Relaxed structures: LiCl

Films of LiCl with (110) faces were cut to different thicknesses. Each has the bulk's composition, and bare surfaces. The in-plane lattice was held at the bulk's, and all atoms relaxed.

LiCl (F-43m), relaxed in LDA (GPAW):
{"group": "F-43m", "cell": {"a": 5.346}, "sites": [["Cl", "4c", 0.25, 0.25, 0.25], ["Li", "4a", 0, 0, 0]]}

The (110) surface of LiCl (F-43m), 3.8 Å film, relaxed in HSE06 (our DFT code):
4
Lattice="5.4801 0 0 0 3.875 0 0 0 14.9239" pbc="T T F"
Cl 3.924 0 6.457
Li 2.927 1.938 7.02
Li 0.187 0 7.904
Cl 1.183 1.938 8.467

The (110) surface of LiCl (F-43m), 3.8 Å film, relaxed in PBEsol (our DFT code):
4
Lattice="5.4416 0 0 0 3.8478 0 0 0 14.9239" pbc="T T F"
Cl 3.912 0 6.437
Li 2.89 1.924 6.992
Li 0.169 0 7.932
Cl 1.191 1.924 8.487

The (110) surface of LiCl (F-43m), 3.8 Å film, relaxed in r2SCAN (our DFT code):
4
Lattice="5.467 0 0 0 3.8658 0 0 0 14.9239" pbc="T T F"
Cl 3.936 0 6.442
Li 2.898 1.933 6.967
Li 0.164 0 7.957
Cl 1.203 1.933 8.481

The (110) surface of LiCl (F-43m), 3.8 Å film, relaxed in LDA (GPAW):
4
Lattice="5.3464 0 0 0 3.7805 0 0 0 14.9239" pbc="T T F"
Cl 3.882 0 6.428
Li 2.801 1.89 6.913
Li 0.127 0 8.011
Cl 1.209 1.89 8.496

The (110) surface of LiCl (F-43m), 3.8 Å film, relaxed in SCAN+rVV10 (VASP):
4
Lattice="5.4161 0 0 0 3.8298 0 0 0 14.9239" pbc="T T F"
Cl 3.903 0 6.431
Li 2.867 1.915 6.957
Li 0.159 0 7.967
Cl 1.195 1.915 8.493

The (110) surface of LiCl (F-43m), 7.7 Å film, relaxed in HSE06 (our DFT code):
8
Lattice="5.4801 0 0 0 3.875 0 0 0 18.7717" pbc="T T F"
Cl 4.051 0 6.455
Li 2.934 1.938 6.796
Li 5.413 0 8.338
Cl 1.303 1.938 8.448
Cl 4.043 0 10.324
Li 2.673 1.938 10.434
Li 0.194 0 11.976
Cl 1.31 1.938 12.317

The (110) surface of LiCl (F-43m), 7.7 Å film, relaxed in PBEsol (our DFT code):
8
Lattice="5.4416 0 0 0 3.8478 0 0 0 18.7717" pbc="T T F"
Cl 4.038 0 6.459
Li 2.908 1.924 6.809
Li 5.368 0 8.348
Cl 1.289 1.924 8.462
Cl 4.01 0 10.309
Li 2.648 1.924 10.423
Li 0.187 0 11.963
Cl 1.318 1.924 12.313

The (110) surface of LiCl (F-43m), 7.7 Å film, relaxed in r2SCAN (our DFT code):
8
Lattice="5.467 0 0 0 3.8658 0 0 0 18.7717" pbc="T T F"
Cl 4.054 0 6.451
Li 2.916 1.933 6.779
Li 5.397 0 8.346
Cl 1.3 1.933 8.452
Cl 4.034 0 10.32
Li 2.664 1.933 10.426
Li 0.183 0 11.992
Cl 1.32 1.933 12.321

The (110) surface of LiCl (F-43m), 7.7 Å film, relaxed in LDA (GPAW):
8
Lattice="5.3464 0 0 0 3.7805 0 0 0 18.7717" pbc="T T F"
Cl 3.989 0 6.478
Li 2.836 1.89 6.806
Li 5.271 0 8.365
Cl 1.27 1.89 8.475
Cl 3.943 0 10.296
Li 2.598 1.89 10.407
Li 0.162 0 11.966
Cl 1.316 1.89 12.293

The (110) surface of LiCl (F-43m), 11.5 Å film, relaxed in HSE06 (our DFT code):
12
Lattice="5.4801 0 0 0 3.875 0 0 0 22.6195" pbc="T T F"
Cl 4.079 0 6.448
Li 2.959 1.938 6.77
Li 5.434 0 8.344
Cl 1.323 1.938 8.419
Cl 4.065 0 10.318
Li 2.69 1.938 10.371
Li 5.43 0 12.248
Cl 1.325 1.938 12.301
Cl 4.063 0 14.201
Li 2.694 1.938 14.275
Li 0.219 0 15.85
Cl 1.339 1.938 16.171

The (110) surface of LiCl (F-43m), 11.5 Å film, relaxed in PBEsol (our DFT code):
12
Lattice="5.4416 0 0 0 3.8478 0 0 0 22.6195" pbc="T T F"
Cl 4.068 0 6.466
Li 2.935 1.924 6.796
Li 5.391 0 8.367
Cl 1.311 1.924 8.445
Cl 4.033 0 10.321
Li 2.668 1.924 10.38
Li 5.389 0 12.239
Cl 1.312 1.924 12.298
Cl 4.032 0 14.174
Li 2.67 1.924 14.252
Li 0.214 0 15.824
Cl 1.347 1.924 16.153

The (110) surface of LiCl (F-43m), 11.5 Å film, relaxed in r2SCAN (our DFT code):
12
Lattice="5.467 0 0 0 3.8658 0 0 0 22.6195" pbc="T T F"
Cl 4.082 0 6.449
Li 2.94 1.933 6.758
Li 5.418 0 8.355
Cl 1.32 1.933 8.428
Cl 4.056 0 10.321
Li 2.685 1.933 10.372
Li 5.418 0 12.248
Cl 1.322 1.933 12.299
Cl 4.054 0 14.192
Li 2.685 1.933 14.265
Li 0.207 0 15.861
Cl 1.348 1.933 16.171

The (110) surface of LiCl (F-43m), 11.5 Å film, relaxed in LDA (GPAW):
12
Lattice="5.3464 0 0 0 3.7805 0 0 0 22.6195" pbc="T T F"
Cl 4.018 0 6.51
Li 2.86 1.89 6.817
Li 5.291 0 8.407
Cl 1.29 1.89 8.483
Cl 3.967 0 10.334
Li 2.622 1.89 10.39
Li 5.295 0 12.229
Cl 1.294 1.89 12.286
Cl 3.963 0 14.137
Li 2.618 1.89 14.213
Li 0.187 0 15.802
Cl 1.344 1.89 16.109

The (110) surface of LiCl (F-43m), 15.4 Å film, relaxed in HSE06 (our DFT code):
16
Lattice="5.4801 0 0 0 3.875 0 0 0 26.4672" pbc="T T F"
Cl 4.094 0 6.437
Li 2.972 1.938 6.753
Li 5.447 0 8.335
Cl 1.336 1.938 8.402
Cl 4.078 0 10.311
Li 2.704 1.938 10.352
Li 5.439 0 12.252
Cl 1.329 1.938 12.276
Cl 4.069 0 14.192
Li 2.699 1.938 14.215
Li 5.444 0 16.116
Cl 1.338 1.938 16.156
Cl 4.077 0 18.065
Li 2.707 1.938 18.132
Li 0.232 0 19.714
Cl 1.354 1.938 20.03

The (110) surface of LiCl (F-43m), 15.4 Å film, relaxed in PBEsol (our DFT code):
16
Lattice="5.4416 0 0 0 3.8478 0 0 0 26.4672" pbc="T T F"
Cl 4.085 0 6.47
Li 2.947 1.924 6.792
Li 5.404 0 8.375
Cl 1.325 1.924 8.444
Cl 4.047 0 10.331
Li 2.684 1.924 10.375
Li 5.398 0 12.258
Cl 1.317 1.924 12.285
Cl 4.037 0 14.182
Li 2.678 1.924 14.209
Li 5.405 0 16.092
Cl 1.327 1.924 16.137
Cl 4.046 0 18.023
Li 2.683 1.924 18.092
Li 0.226 0 19.675
Cl 1.365 1.924 19.998

The (110) surface of LiCl (F-43m), 15.4 Å film, relaxed in r2SCAN (our DFT code):
16
Lattice="5.467 0 0 0 3.8658 0 0 0 26.4672" pbc="T T F"
Cl 4.096 0 6.442
Li 2.952 1.933 6.746
Li 5.43 0 8.351
Cl 1.333 1.933 8.416
Cl 4.069 0 10.318
Li 2.699 1.933 10.357
Li 5.428 0 12.255
Cl 1.328 1.933 12.278
Cl 4.061 0 14.189
Li 2.694 1.933 14.212
Li 5.433 0 16.11
Cl 1.336 1.933 16.149
Cl 4.066 0 18.051
Li 2.697 1.933 18.116
Li 0.218 0 19.721
Cl 1.363 1.933 20.025

The (110) surface of LiCl (F-43m), 15.4 Å film, relaxed in LDA (GPAW):
16
Lattice="5.3464 0 0 0 3.7805 0 0 0 26.4672" pbc="T T F"
Cl 4.03 0 6.538
Li 2.872 1.89 6.838
Li 5.303 0 8.436
Cl 1.303 1.89 8.503
Cl 3.982 0 10.365
Li 2.637 1.89 10.406
Li 5.304 0 12.269
Cl 1.301 1.89 12.297
Cl 3.974 0 14.171
Li 2.631 1.89 14.198
Li 5.31 0 16.061
Cl 1.309 1.89 16.103
Cl 3.976 0 17.964
Li 2.63 1.89 18.031
Li 0.199 0 19.63
Cl 1.357 1.89 19.93
